Monoclinic Sn4SeTe7 from first principles

This crystal was derived from W4SeTe7 (Pm; itself made from WTe2 by substitution) by replacing W by Sn.

Method
PBE+D3(BJ): plane-wave DFT (VASP), gave the structure
r2SCAN+rVV10: meta-GGA DFT (VASP), at the PBE+D3(BJ) geometry

Computing times, on virtual CPUs of a shared server
Method | k-points | One run
PBE+D3(BJ) (VASP) | 5×9×3 | 4.7 min on 2 CPUs
r2SCAN+rVV10 (VASP) | 5×9×3 | 5.3 min on 4 CPUs
One run is the wall time to compute the 12-atom cell from scratch, at fixed geometry with those k-points, plus any analysis of its bands, orbitals and charges, which differs between methods.

The cell's proportions changed by 38% as it relaxed. The density of states is a broadened average over interpolated bands, and can be 20% or more from the value at the Fermi level itself.

Structure
data_Sn4SeTe7
_symmetry_space_group_name_H-M 'Pm'
_symmetry_Int_Tables_number 6
_cell_length_a 7.114
_cell_length_b 4.241
_cell_length_c 12.04
_cell_angle_alpha 90
_cell_angle_beta 91.11
_cell_angle_gamma 90
loop_
_atom_site_label
_atom_site_fract_x
_atom_site_fract_y
_atom_site_fract_z
Se1 0.6135 0 0.8637
Te1 0.833 0.5 0.132
Te2 0.1909 0 0.6518
Te3 0.6794 0.5 0.6389
Te4 0.3207 0 0.1502
Te5 0.8761 0 0.3499
Te6 0.1252 0.5 0.8313
Te7 0.3676 0.5 0.3322
Sn1 0.0234 0.5 0.4966
Sn2 0.9522 0 0.9805
Sn3 0.4791 0.5 0.9919
Sn4 0.539 0 0.4903

Properties
Property | PBE+D3(BJ) | r2SCAN+rVV10
Formation energy (eV/atom) | −0.160 | n/a
Volume per atom (Å³) | 30.27 | n/a
Density of states within 0.4 eV of E_F (states/eV per atom) | 0.44 | 0.37

It has no band gap in PBE+D3(BJ), and the states at the Fermi level are mainly Te p.